Ta3W2Cr3N4 (P4mm)

The starting structure is that of Ta3Cr5N4 (P4mm), with 2/5 of the Cr replaced by W in one ordered arrangement.

We optimised the atoms and lattice with plane-wave PBE in VASP, keeping the symmetry. For comparison we relaxed it with the machine-learned potential PET-OMat-S and r2SCAN (VASP).

Computing times, on virtual CPUs of a shared server
Method | k-points | One run
PBE (VASP) | 10×10×2 | 2.7 min on 4 CPUs
r2SCAN (VASP) | 10×10×2 | 3 min on 6 CPUs
PET-OMat-S | n/a | under 1 s on 1 CPU
One run is the wall time to compute the 12-atom cell from scratch, at fixed geometry with those k-points, plus any analysis of its bands, orbitals and charges, which differs between methods.

The density of states is a broadened average over interpolated bands, and can be 20% or more from the value at the Fermi level itself. The properties listed below are for a state with no moment on Cr. The k-mesh alone can make changes of about 3% in the density of states, so its trend here is hardly resolved.

The crystal is tetragonal (P4mm). Its primitive cell in fractional coordinates:
a, b, c = 3.026, 3.026, 15.014 Å; α, β, γ = 90°, 90°, 90°
N 0 0 0.0277
N 0 0 0.5151
N 0.5 0.5 0.1566
N 0.5 0.5 0.6459
Cr 0 0 0.3776
Cr 0 0 0.8895
Cr 0.5 0.5 0.29
Ta 0 0 0.6678
Ta 0.5 0.5 0.4917
Ta 0.5 0.5 0.004
W 0.5 0.5 0.7944
W 0 0 0.1798

Method | Formation energy (eV/atom) | Bulk modulus (GPa) | Density of states within 0.4 eV of E_F (states/eV per atom)
PBE | −0.597 | n/a | 0.38
PET-OMat-S | −0.608 | 309 | n/a
r2SCAN | −0.647 | n/a | 0.33

At 0 K, PET-OMat-S finds it unstable, with imaginary vibration in a supercell of 48 atoms (down to 84i cm⁻¹).